Relaxed structures: TiCoCu2

In TiCoCu2, every Cu atom was replaced by Ag or Ir. Each began in the structure of TiCoCu2, and the atoms and the lattice relaxed within its symmetry.

TiCoAg2 (P4mm), relaxed in PBEsol:
{"group": "P4mm", "cell": {"a": 2.943, "c": 6.89}, "sites": [["Ag", "1a", 0, 0, 0.8674], ["Ag", "1b", 0.5, 0.5, 0.1481], ["Co", "1a", 0, 0, 0.408], ["Ti", "1b", 0.5, 0.5, 0.5765]]}

TiCoAg2 (P4mm), held on the lattice of TiCoCu2, relaxed in PBEsol:
{"group": "P4mm", "cell": {"a": 3.038, "c": 5.243}, "sites": [["Ag", "1a", 0, 0, 0.8743], ["Ag", "1b", 0.5, 0.5, 0.1348], ["Co", "1a", 0, 0, 0.3952], ["Ti", "1b", 0.5, 0.5, 0.5958]]}
